Zr4CN3 (C2/m)

The starting structure is that of ZrN (Fm-3m), with 1/4 of the N replaced by C in one ordered arrangement.

We optimised the atoms and lattice with plane-wave PBEsol in VASP, keeping the symmetry. For comparison we relaxed it with the machine-learned potential SevenNet-0.

Computing times, on virtual CPUs of a shared server
Method | k-points | One run
PBEsol (VASP) | 13×13×7 | 3.9 min on 4 CPUs
r2SCAN (VASP) | 13×13×7 | 4.6 min on 16 CPUs
SevenNet-0 | n/a | under 1 s on 1 CPU
One run is the wall time to compute the 8-atom cell from scratch, at fixed geometry with those k-points, plus any analysis of its bands, orbitals and charges, which differs between methods.

The density of states is a broadened average over interpolated bands, and can be 20% or more from the value at the Fermi level itself. The formation energy's elemental references include diamond-cubic C.

data_Zr4CN3
_symmetry_space_group_name_H-M 'C2/m'
_symmetry_Int_Tables_number 12
_cell_length_a 10.756
_cell_length_b 3.243
_cell_length_c 5.614
_cell_angle_alpha 90
_cell_angle_beta 99.98
_cell_angle_gamma 90
loop_
_atom_site_label
_atom_site_fract_x
_atom_site_fract_y
_atom_site_fract_z
C1 0 0.5 0.5
N1 0 0 0
N2 0.7515 0 0.2482
Zr1 0.1243 0 0.3757
Zr2 0.3765 0 0.1266

Property | Method and value
Formation energy (eV/atom) | PBEsol gives −1.742, SevenNet-0 gives −1.538
Volume per atom (Å³) | PBEsol gives 12.05, SevenNet-0 gives 12.52
Bulk modulus (GPa) | SevenNet-0 gives 238
Density of states at E_F (states/eV per atom) | PBEsol gives 0.29

It has no band gap in PBEsol, and the states at the Fermi level are mainly Zr d.

At 0 K, SevenNet-0 finds no imaginary vibration in a supercell of 64 atoms.